La4GePTe2 (Imma)

This crystal was built from La4GePTe2 (P2/m) by rearranging the Ge and Te atoms into a pattern of space group Imma.

Method
Our DFT code relaxed the cell in r2SCAN, with our DFT code's soft PAW datasets, plane waves to 500 eV, Gaussian smearing of 0.1 eV. That geometry also served for the hybrid HSE06 (our DFT code). A copy was also relaxed with PBEsol (our DFT code) and the machine-learned potential MACE-MPA-0.

Computing times, on virtual CPUs of a shared AMD EPYC server
Method | k-points | One run
r2SCAN (our DFT code) | 4×4×4 | 1.8 min on 2 CPUs
r2SCAN (VASP) | 4×4×4 | not given
PBEsol (our DFT code) | 4×4×4 | 1.8 min on 1 CPU
r2SCAN+SOC (our DFT code) | 4×4×4 | 4 min on 6 CPUs
HSE06 (our DFT code) | 4×4×4 | 3.8 min on 8 CPUs
MACE-MPA-0 | n/a | under 1 s on 1 CPU
One run is the wall time to compute the 16-atom cell from scratch, at fixed geometry with those k-points, plus any analysis of its bands, orbitals and charges, which differs between methods.

The formation energy's elemental references include orthorhombic P. HSE06 tends to make a metal's bands too wide and its moments too large, so a GGA is often nearer to measurement. The density of states is a broadened average over interpolated bands, and can be 20% or more from the value at the Fermi level itself.

Structure
The crystal is orthorhombic, Imma (No. 74), with a = 8.901 Å, b = 12.680 Å, c = 9.001 Å. Its sites are P 4c (1/4, 1/4, 1/4); Ge 4a (0, 0, 0); Te 4b (0, 0, 1/2), 4d (1/4, 1/4, 3/4); La 4e (0, 1/4, 0.475), 4e (0, 1/4, 0.017), 8g (1/4, 0.0097, 1/4).

Properties
Property | r2SCAN | HSE06 | PBEsol | MACE-MPA-0
Formation energy (eV/atom) | −1.679 | n/a | −1.445 | −1.468
Volume per atom (Å³) | 31.75 | n/a | 30.27 | 31.62
Bulk modulus (GPa) | n/a | n/a | 65 | 57
Density of states within 0.4 eV of E_F (states/eV per atom) | 0.36 | 0.30 | 0.40 | n/a
Shear modulus (GPa) | n/a | n/a | 35 | 34
Debye temperature from elasticity (K) | n/a | n/a | 250 | 247

It has no band gap in r2SCAN. It has none in HSE06 either.

Stability
At 0 K, PBEsol finds no imaginary vibration at the zone centre. In r2SCAN another ordering, of space group P2/m, lies 39 meV/atom lower.